Relaxed structures: Pb3S2Se

Films of Pb3S2Se with (11-20) faces were cut to different thicknesses. Each has the bulk's composition, and bare surfaces. Indices refer to the conventional cell of the ordered crystal (P-3m1). On the cubic axes of the simpler crystal in which S and Se aren't told apart, (11-20) is of the type {110}. The in-plane lattice was held at the bulk's, and all atoms relaxed.

Pb3S2Se (P-3m1), relaxed in PBE (CP2K):
{"group": "P-3m1", "cell": {"a": 4.318, "c": 10.574}, "sites": [["Pb", "1a", 0, 0, 0], ["Pb", "2d", "1/3", "2/3", 0.3254], ["S", "2d", "1/3", "2/3", 0.8371], ["Se", "1b", 0, 0, 0.5]]}

The (11-20) surface of Pb3S2Se (P-3m1), 4.2 Å film, relaxed in PBEsol (VASP):
12
Lattice="10.3339 0 0 0 7.3104 0 0 0 15.1103" pbc="T T F"
Pb 0 3.655 6.515
Pb 6.932 1.127 6.563
Pb 3.402 6.184 6.563
Se 5.167 3.655 6.663
S 1.692 1.256 6.904
S 8.642 6.055 6.904
S 8.642 2.399 8.206
S 1.692 4.911 8.206
Se 5.167 0 8.448
Pb 3.402 2.528 8.548
Pb 6.932 4.782 8.548
Pb 0 0 8.595

The (11-20) surface of Pb3S2Se (P-3m1), 4.2 Å film, relaxed in PBE (CP2K):
12
Lattice="10.5723 0 0 0 7.4783 0 0 0 15.1103" pbc="T T F"
Pb 7.089 1.143 6.529
Pb 0 3.739 6.479
Pb 3.483 6.335 6.529
Se 5.286 3.739 6.663
S 1.733 1.286 6.915
S 8.839 6.192 6.915
S 8.839 2.453 8.195
S 1.733 5.026 8.195
Se 5.286 0 8.447
Pb 0 0 8.632
Pb 3.483 2.596 8.581
Pb 7.089 4.883 8.581

The (11-20) surface of Pb3S2Se (P-3m1), 6.3 Å film, relaxed in PBEsol (VASP):
18
Lattice="10.3339 0 0 0 7.3104 0 0 0 17.2207" pbc="T T F"
Se 5.167 3.655 6.504
Pb 7.032 1.138 6.593
Pb 0 3.655 6.646
Pb 3.302 6.172 6.593
S 1.716 1.23 6.663
S 8.618 6.081 6.663
Pb 0 0 8.61
Se 5.167 0 8.61
S 8.661 2.432 8.61
Pb 3.453 2.492 8.61
Pb 6.881 4.818 8.61
S 1.673 4.878 8.61
Pb 7.032 1.138 10.628
S 1.716 1.23 10.558
Pb 0 3.655 10.574
S 8.618 6.081 10.558
Pb 3.302 6.172 10.628
Se 5.167 3.655 10.717

The (11-20) surface of Pb3S2Se (P-3m1), 6.3 Å film, relaxed in PBE (CP2K):
18
Lattice="10.5723 0 0 0 7.4783 0 0 0 17.2207" pbc="T T F"
Pb 7.219 1.093 6.528
Se 5.286 3.739 6.455
Pb 3.354 6.385 6.528
S 1.763 1.243 6.613
Pb 0 3.739 6.606
S 8.809 6.235 6.613
Pb 0 0 8.61
Se 5.286 0 8.61
S 8.876 2.49 8.61
Pb 3.583 2.587 8.61
Pb 6.989 4.891 8.61
S 1.696 4.988 8.61
S 1.763 1.243 10.608
Pb 0 3.739 10.614
S 8.809 6.235 10.608
Pb 7.219 1.093 10.692
Pb 3.354 6.385 10.692
Se 5.286 3.739 10.766

The (11-20) surface of Pb3S2Se (P-3m1), 8.4 Å film, relaxed in PBEsol (VASP):
24
Lattice="10.3339 0 0 0 7.3104 0 0 0 19.331" pbc="T T F"
Pb 6.988 1.165 6.498
Pb 0 3.655 6.532
Se 5.167 3.655 6.521
Pb 3.346 6.145 6.498
S 1.672 1.229 6.731
S 8.662 6.081 6.731
Se 5.167 0 8.343
S 8.633 2.412 8.269
S 1.701 4.898 8.269
Pb 3.404 2.49 8.434
Pb 6.93 4.821 8.434
Pb 0 0 8.506
Pb 0 3.655 10.825
Pb 6.93 1.165 10.897
Pb 3.404 6.145 10.897
Se 5.167 3.655 10.988
S 1.701 1.243 11.062
S 8.633 6.067 11.062
S 8.662 2.426 12.6
S 1.672 4.884 12.6
Pb 0 0 12.799
Se 5.167 0 12.81
Pb 3.346 2.49 12.833
Pb 6.988 4.821 12.833

The (11-20) surface of Pb3S2Se (P-3m1), 8.4 Å film, relaxed in PBE (CP2K):
24
Lattice="10.5723 0 0 0 7.4783 0 0 0 19.331" pbc="T T F"
Pb 7.144 1.18 6.385
Pb 0 3.739 6.404
Se 5.286 3.739 6.423
Pb 3.428 6.299 6.385
S 1.715 1.259 6.654
S 8.858 6.219 6.654
S 8.834 2.468 8.162
S 1.739 5.01 8.162
Se 5.286 0 8.264
Pb 0 0 8.448
Pb 3.494 2.554 8.367
Pb 7.078 4.924 8.367
Pb 0 3.739 10.883
Pb 7.078 1.185 10.964
Pb 3.494 6.293 10.964
Se 5.286 3.739 11.067
S 1.739 1.271 11.169
S 8.834 6.208 11.169
S 8.858 2.48 12.677
S 1.715 4.998 12.677
Pb 0 0 12.927
Se 5.286 0 12.908
Pb 3.428 2.56 12.946
Pb 7.144 4.919 12.946
